Trigonal Ga3Al2N4Sb from first principles

Ga3Al2N4Sb was derived from Ga3Al2P4Sb (R3m; itself made from GaP by substitution) by replacing P by N.

We optimised the atoms and lattice with plane-wave r2SCAN in our DFT code, keeping the symmetry. For comparison we relaxed it with the hybrid HSE06 (our DFT code).

Computing times, on virtual CPUs of a shared AMD EPYC server
Method | k-points | One run
r2SCAN (our DFT code) | 11×11×11 | 2.8 min on 1 CPU
r2SCAN+D3(BJ) (VASP) | 11×11×11 | not given
HSE06 (our DFT code) | 10×10×10 | 76 s on 16 CPUs
One run is the wall time to compute the 10-atom cell from scratch, at fixed geometry with those k-points, plus any analysis of its bands, orbitals and charges, which differs between methods.

An atom moved by 1.3 Å as the cell relaxed, so its bonds may not be those that it was built with. The cell's proportions changed by 26% as it relaxed. A machine-learned potential finds that this structure, once disturbed, distorts and gains at least 6 meV per atom. HSE06 tends to make a metal's bands too wide and its moments too large, so a GGA is often nearer to measurement. The density of states is a broadened average over interpolated bands, and can be 20% or more from the value at the Fermi level itself.

Property | Method and value
Formation energy (eV/atom) | r2SCAN gives −0.784, HSE06 gives −0.699
Volume per atom (Å³) | r2SCAN gives 14.15, HSE06 gives 13.87
Density of states at E_F (states/eV per atom) | r2SCAN gives 0.13, HSE06 gives 0.09
Highest phonon at Γ (cm⁻¹) | r2SCAN gives 791

It has no band gap in r2SCAN, and the states at the Fermi level are mainly Sb p and Ga p. It has none in HSE06 either. With 14×14×14 k-points in place of 11×11×11, r2SCAN gives a density of states at E_F of 0.09 states/eV per atom. TM in the program VASP has no result, as its relaxation didn't settle in 14 steps.

At 0 K, r2SCAN finds no imaginary vibration at the zone centre, though the machine-learned potential PET-OMAD-S finds it unstable against strain.

data_Ga3Al2N4Sb
_symmetry_space_group_name_H-M 'R3m'
_symmetry_Int_Tables_number 160
_cell_length_a 3.134
_cell_length_b 3.134
_cell_length_c 49.905
_cell_angle_alpha 90
_cell_angle_beta 90
_cell_angle_gamma 120
loop_
_atom_site_label
_atom_site_fract_x
_atom_site_fract_y
_atom_site_fract_z
Al1 0 0 0.9965
Al2 0 0 0.3801
N1 0 0 0.9588
N2 0 0 0.5729
N3 0 0 0.7253
N4 0 0 0.3421
Ga1 0 0 0.6118
Ga2 0 0 0.2257
Ga3 0 0 0.7652
Sb1 0 0 0.1716